Relaxed structures: LaCu2GeSi

In LaCu2GeSi, one Si atom in 5 was replaced by Al or In. All runs used one cell of 25 atoms, in which the atoms and the lattice relaxed.

LaCu2GeSi (I4mm), relaxed in PBEsol:
{"group": "I4mm", "cell": {"a": 4.146, "c": 9.925}, "sites": [["Cu", "4b", 0, 0.5, 0.245], ["Ge", "2a", 0, 0, 0.377], ["La", "2a", 0, 0, 0.9995], ["Si", "2a", 0, 0, 0.6269]]}

LaCu2GeSi (I4mm), relaxed in r2SCAN+rVV10:
{"group": "I4mm", "cell": {"a": 4.173, "c": 9.966}, "sites": [["Cu", "4b", 0, 0.5, 0.245], ["Ge", "2a", 0, 0, 0.3772], ["La", "2a", 0, 0, 0.9994], ["Si", "2a", 0, 0, 0.6269]]}

LaCu2GeSi (I4mm), relaxed in HSE06:
{"group": "I4mm", "cell": {"a": 4.19, "c": 10.067}, "sites": [["Cu", "4b", 0, 0.5, 0.2452], ["Ge", "2a", 0, 0, 0.3789], ["La", "2a", 0, 0, 0.9997], ["Si", "2a", 0, 0, 0.6243]]}

LaCu2GeSi (I4mm), relaxed in HISS:
{"group": "I4mm", "cell": {"a": 4.183, "c": 10.044}, "sites": [["Cu", "4b", 0, 0.5, 0.2454], ["Ge", "2a", 0, 0, 0.3794], ["La", "2a", 0, 0, 0.9997], ["Si", "2a", 0, 0, 0.6236]]}

Al substituting for Si in LaCu2GeSi (I4mm), 1 in 5, relaxed in r2SCAN:
{"group": "I4", "cell": {"a": 9.402, "c": 10.022}, "sites": [["Al", "2a", 0, 0, 0.3651], ["Cu", "4b", 0, 0.5, 0.2561], ["Cu", "8c", 0.0999, 0.1971, 0.7566], ["Cu", "8c", 0.1041, 0.2095, 0.2516], ["Ge", "2a", 0, 0, 0.6206], ["Ge", "8c", 0.1007, 0.6996, 0.1246], ["La", "2a", 0, 0, 0.0042], ["La", "8c", 0.1001, 0.6987, 0.5001], ["Si", "8c", 0.0986, 0.7007, 0.8749]]}

Al substituting for Si in LaCu2GeSi (I4mm), 1 in 5, relaxed in PBEsol:
{"group": "I4", "cell": {"a": 9.31, "c": 9.942}, "sites": [["Al", "2a", 0, 0, 0.3644], ["Cu", "4b", 0, 0.5, 0.2559], ["Cu", "8c", 0.0999, 0.1969, 0.7563], ["Cu", "8c", 0.1043, 0.21, 0.2513], ["Ge", "2a", 0, 0, 0.6204], ["Ge", "8c", 0.101, 0.6995, 0.125], ["La", "2a", 0, 0, 0.0044], ["La", "8c", 0.1001, 0.6984, 0.5001], ["Si", "8c", 0.0982, 0.7008, 0.8753]]}

Al substituting for Si in LaCu2GeSi (I4mm), 1 in 5, relaxed in r2SCAN+rVV10:
{"group": "I4", "cell": {"a": 9.368, "c": 9.982}, "sites": [["Al", "2a", 0, 0, 0.3651], ["Cu", "4b", 0, 0.5, 0.256], ["Cu", "8c", 0.0999, 0.1972, 0.7564], ["Cu", "8c", 0.1041, 0.2094, 0.2515], ["Ge", "2a", 0, 0, 0.6208], ["Ge", "8c", 0.1007, 0.6996, 0.1247], ["La", "2a", 0, 0, 0.0042], ["La", "8c", 0.1001, 0.6987, 0.5001], ["Si", "8c", 0.0986, 0.7007, 0.875]]}

Al substituting for Si in LaCu2GeSi (I4mm), 1 in 5, relaxed in HSE06:
{"group": "I4", "cell": {"a": 9.419, "c": 10.067}, "sites": [["Al", "2a", 0, 0, 0.3665], ["Cu", "4b", 0, 0.5, 0.2559], ["Cu", "8c", 0.0993, 0.1973, 0.7562], ["Cu", "8c", 0.1039, 0.2089, 0.2511], ["Ge", "2a", 0, 0, 0.6187], ["Ge", "8c", 0.1006, 0.6996, 0.1233], ["La", "2a", 0, 0, 0.0038], ["La", "8c", 0.1002, 0.6981, 0.5002], ["Si", "8c", 0.0995, 0.7006, 0.8773]]}

Al substituting for Si in LaCu2GeSi (I4mm), 1 in 5, relaxed in HISS:
{"group": "I4", "cell": {"a": 9.406, "c": 10.036}, "sites": [["Al", "2a", 0, 0, 0.3667], ["Cu", "4b", 0, 0.5, 0.2558], ["Cu", "8c", 0.0992, 0.1975, 0.756], ["Cu", "8c", 0.104, 0.2091, 0.2508], ["Ge", "2a", 0, 0, 0.6187], ["Ge", "8c", 0.1004, 0.6997, 0.1232], ["La", "2a", 0, 0, 0.0037], ["La", "8c", 0.1002, 0.6981, 0.5002], ["Si", "8c", 0.0998, 0.7005, 0.8779]]}

In substituting for Si in LaCu2GeSi (I4mm), 1 in 5, relaxed in r2SCAN:
{"group": "I4", "cell": {"a": 9.449, "c": 10.082}, "sites": [["Cu", "4b", 0, 0.5, 0.2568], ["Cu", "8c", 0.1032, 0.1972, 0.7585], ["Cu", "8c", 0.1117, 0.2244, 0.2461], ["Ge", "2a", 0, 0, 0.6282], ["Ge", "8c", 0.1007, 0.6991, 0.125], ["In", "2a", 0, 0, 0.3567], ["La", "2a", 0, 0, 0.0068], ["La", "8c", 0.1001, 0.6986, 0.4997], ["Si", "8c", 0.0937, 0.7016, 0.8776]]}

In substituting for Si in LaCu2GeSi (I4mm), 1 in 5, relaxed in PBEsol:
{"group": "I4", "cell": {"a": 9.357, "c": 9.995}, "sites": [["Cu", "4b", 0, 0.5, 0.2565], ["Cu", "8c", 0.1032, 0.1967, 0.758], ["Cu", "8c", 0.1116, 0.2246, 0.2461], ["Ge", "2a", 0, 0, 0.6274], ["Ge", "8c", 0.1011, 0.6989, 0.1256], ["In", "2a", 0, 0, 0.3562], ["La", "2a", 0, 0, 0.0073], ["La", "8c", 0.1001, 0.6985, 0.4995], ["Si", "8c", 0.0931, 0.7019, 0.878]]}

In substituting for Si in LaCu2GeSi (I4mm), 1 in 5, relaxed in r2SCAN+rVV10:
{"group": "I4", "cell": {"a": 9.413, "c": 10.039}, "sites": [["Cu", "4b", 0, 0.5, 0.2567], ["Cu", "8c", 0.1032, 0.1972, 0.7582], ["Cu", "8c", 0.1116, 0.2243, 0.2462], ["Ge", "2a", 0, 0, 0.6281], ["Ge", "8c", 0.1007, 0.6991, 0.1252], ["In", "2a", 0, 0, 0.3565], ["La", "2a", 0, 0, 0.0069], ["La", "8c", 0.1001, 0.6987, 0.4997], ["Si", "8c", 0.0936, 0.7017, 0.8777]]}

In substituting for Si in LaCu2GeSi (I4mm), 1 in 5, relaxed in HSE06:
{"group": "I4", "cell": {"a": 9.468, "c": 10.123}, "sites": [["Cu", "4b", 0, 0.5, 0.2565], ["Cu", "8c", 0.1021, 0.1973, 0.7578], ["Cu", "8c", 0.1111, 0.2231, 0.2462], ["Ge", "2a", 0, 0, 0.6257], ["Ge", "8c", 0.1007, 0.6991, 0.1238], ["In", "2a", 0, 0, 0.3584], ["La", "2a", 0, 0, 0.0064], ["La", "8c", 0.1004, 0.6978, 0.4998], ["Si", "8c", 0.0948, 0.7016, 0.8798]]}

In substituting for Si in LaCu2GeSi (I4mm), 1 in 5, relaxed in HISS:
{"group": "I4", "cell": {"a": 9.455, "c": 10.09}, "sites": [["Cu", "4b", 0, 0.5, 0.2563], ["Cu", "8c", 0.102, 0.1975, 0.7576], ["Cu", "8c", 0.1111, 0.2229, 0.2462], ["Ge", "2a", 0, 0, 0.6256], ["Ge", "8c", 0.1005, 0.6992, 0.1236], ["In", "2a", 0, 0, 0.3587], ["La", "2a", 0, 0, 0.0063], ["La", "8c", 0.1005, 0.6979, 0.4998], ["Si", "8c", 0.0952, 0.7015, 0.8803]]}
